Crystal record: Ru5Co3 (Im-3m)

The starting structure is that of Fe5Co3 (Im-3m), with Fe replaced by Ru.

How was it computed?
We optimised the atoms and lattice with plane-wave r2SCAN in our DFT code, keeping the symmetry. We then ran the hybrid HSE06 (our DFT code) on the result.

Computing times, on virtual CPUs of a shared AMD EPYC server
Method | k-points | One run
r2SCAN (our DFT code) | 9×9×9 | 78 s on 1 CPU
r2SCAN (VASP) | 9×9×9 | not given
MS-B86bl (VASP) | 9×9×9 | not given
r2SCAN (our DFT code, second run) | 9×9×9 | 48 s on 1 CPU
HSE06 (our DFT code) | 7×7×7 | 68 s on 12 CPUs
HISS (our DFT code) | 7×7×7 | 59 s on 12 CPUs
RPA@PBEsol (VASP) | n/a | not given
PBEsol+DMFT (w2dynamics) | 14×14×14 | not given
One run is the wall time to compute the 8-atom cell from scratch, at fixed geometry with those k-points, plus any analysis of its bands, orbitals and charges, which differs between methods. The RPA's time for a cell covers about twenty starts of its program, on the primitive cell and several k-meshes, which count as one run. DMFT's k-points and times are for primitive cells, which can have fewer atoms, and one run covers its bands and all the iterations of its loop.

A machine-learned potential finds that this structure, once disturbed, distorts and gains at least 320 meV per atom. In a related crystal, the spin moment per atom still moved on a denser k-mesh. r2SCAN tends to overstate a metal's moments. HSE06 tends to make a metal's bands too wide and its moments too large, so a GGA is often nearer to measurement. The density of states is a broadened average over interpolated bands, and can be 20% or more from the value at the Fermi level itself. Bulk Ru5Co3 was computed with parallel spins. At its relaxed geometry under PBEsol, the lower of two antiparallel starts ends within 15 meV per magnetic atom, so the true order is left open. That test may not hold for r2SCAN, which finds much larger moments.

Where are the atoms?
The crystal is cubic (Im-3m). Its primitive cell in extended XYZ format, in Å:
8
Lattice="-2.9975 2.9975 2.9975 2.9975 -2.9975 2.9975 2.9975 2.9975 -2.9975" pbc="T T T"
Co 2.997 0 0
Co 0 0 2.997
Co 0 2.997 0
Ru 0 0 0
Ru 1.499 1.499 -1.499
Ru 1.499 -1.499 1.499
Ru -1.499 1.499 1.499
Ru 1.499 1.499 1.499

What does the calculation predict?
Property | Method and value
Formation energy (eV/atom) | r2SCAN gives 0.291
Spin moment per atom (μB) | r2SCAN gives 1.80, HSE06 gives 2.00
Volume per atom (Å³) | r2SCAN gives 13.47
Density of states at E_F (states/eV per atom) | r2SCAN gives 0.84, HSE06 gives 0.62

It has no band gap in r2SCAN, and the states at the Fermi level are mainly Ru d and Co d. It has none in HSE06 or HISS either. Local-orbital PBEsol in the program SIESTA disagrees on the density of states at E_F, giving 2.18 states/eV per atom. All-electron PBEsol in the program FLEUR disagrees on the density of states at E_F, giving 2.17 states/eV per atom. Dynamical mean-field theory (PBEsol+DMFT in w2dynamics; U = 7.3 eV and J = 0.88 eV on Co d; U = 4.7 eV and J = 0.62 eV on Ru d) describes the paramagnet at 600 K. Such results depend on U and J. The paramagnet is a metal whose quasiparticles are damped, so its mass enhancement is rough. It has a mass enhancement of 3.1 and unscreened d moments of up to 1.2 μB.

What is known of its stability?
At 0 K, PBEsol in our DFT code finds it unstable against strain. In r2SCAN it is unstable against its elements. The RPA's numerical error is about 5 meV per atom in a crystal with a clear gap and 15 in one without (40 in a magnetic metal), or at times three times that, so it doesn't resolve smaller differences. Its formation energies count from magnetic elements whose own energies can be 0.1 to 0.2 eV per atom off. In RPA@PBEsol (VASP), at the r2SCAN geometry and so with some strain energy, this crystal's formation energy from the elements is 0.437 eV/atom.